Trigonal Zn2TiGeO6 from first principles

This crystal was built from Mg2TiGeO6 (R3; itself made from MgTiO3 by substitution) by replacing Mg by Zn.

The geometry is from PBE (VASP, 520 eV cutoff) under symmetry constraints. Single-point runs followed with mBJ (VASP) and local-orbital PBEsol+U (SIESTA; U = 2.5 eV on Ti 3d). Values from the machine-learned potential MACE-MPA-0 follow a separate relaxation.

{"space_group": "R3 (No. 146, hexagonal axes)", "abc_angstrom": [5.097, 5.097, 14.025], "angles": [90, 90, 120], "sites": [["O", "9b", 0.3441, 0.3027, 0.0878], ["O", "9b", 0.309, 0.0183, 0.2424], ["Zn", "3a", 0, 0, 0.3678], ["Zn", "3a", 0, 0, 0.6385], ["Ti", "3a", 0, 0, 0.8517], ["Ge", "3a", 0, 0, 0.1512]]}

Ti has 6 O at 1.90 to 2.08 Å; Zn has 6 O at 2.03 to 2.33 Å; Ge has 6 O at 1.88 to 1.99 Å.

At 0 K, PBE finds no imaginary vibration at the zone centre.

Band gap (eV): PBE gives 2.64, mBJ gives 3.79, PBEsol+U gives 2.86
Formation energy (eV/atom): PBE gives −1.947, MACE-MPA-0 gives −2.091
Volume per atom (Å³): PBE gives 10.52, MACE-MPA-0 gives 10.53
Mean static permittivity: PBE gives 22.6
Bulk modulus (GPa): MACE-MPA-0 gives 161
Mean electronic permittivity: PBE gives 5.30
Highest TO phonon at Γ (cm⁻¹): PBE gives 658, MACE-MPA-0 gives 662

In PBE the gap is indirect; the valence edge is mainly O p; the conduction edge is mainly Ti d. The force field rigid-ion Morse disagrees on the highest TO phonon at Γ, giving 833 cm⁻¹.

Computing times, on virtual CPUs of a shared server
Method | k-points | One run
PBE (VASP) | 6×6×6 | not given
PBEsol+U (SIESTA) | 6×6×6 | 67 s on 4 CPUs
mBJ (VASP) | 6×6×6 | not given
MACE-MPA-0 | n/a | under 1 s on 1 CPU
One run is the wall time to compute the 10-atom cell from scratch, at fixed geometry with those k-points, plus any analysis of its bands, orbitals and charges, which differs between methods.